Orthorhombic VOSe from first principles

The starting structure is that of VO2 (P4_2/mnm), with half of the O replaced by Se in one ordered arrangement.

Method
PBEsol: plane-wave DFT (GPAW), gave the structure
r2SCAN+rVV10: meta-GGA DFT (VASP), at the PBEsol geometry

Computing times, on virtual CPUs of a shared server
Method | k-points | One run
PBEsol (GPAW) | 12×7×7 | 4.1 min on 8 CPUs
r2SCAN+rVV10 (VASP) | 12×7×7 | not given
One run is the wall time to compute the 6-atom cell from scratch, at fixed geometry with those k-points, plus any analysis of its bands, orbitals and charges, which differs between methods.

A machine-learned potential finds that this structure, once disturbed, distorts and gains at least 35 meV per atom. The density of states is a broadened average over interpolated bands, and can be 20% or more from the value at the Fermi level itself. Bulk VOSe was computed with parallel spins. At its relaxed geometry under PBEsol, one antiparallel start ends about 65 meV per magnetic atom higher, and no other order was tried.

Structure
The crystal is orthorhombic (Pmn21). Its primitive cell in POSCAR format:
VOSe
1.0
3.1013 0 0
0 5.4449 0
0 0 5.1628
O V Se
2 2 2
Direct
0 0.467 0.3196
0.5 0.533 0.8196
0 0.6581 0.0189
0.5 0.3419 0.5189
0 0.0238 0.6615
0.5 0.9762 0.1615

Properties
Formation energy (eV/atom): PBEsol gives −1.343
Spin moment per atom (μB): PBEsol gives 0.40, r2SCAN+rVV10 gives 0.46
Volume per atom (Å³): PBEsol gives 14.53
Density of states at E_F (states/eV per atom): PBEsol gives 0.56, r2SCAN+rVV10 gives 0.50

It has no band gap in PBEsol, and the states at the Fermi level are mainly V d. The machine-learned potential SevenNet-l3i5 has no result, as it relaxes the parent to another structure.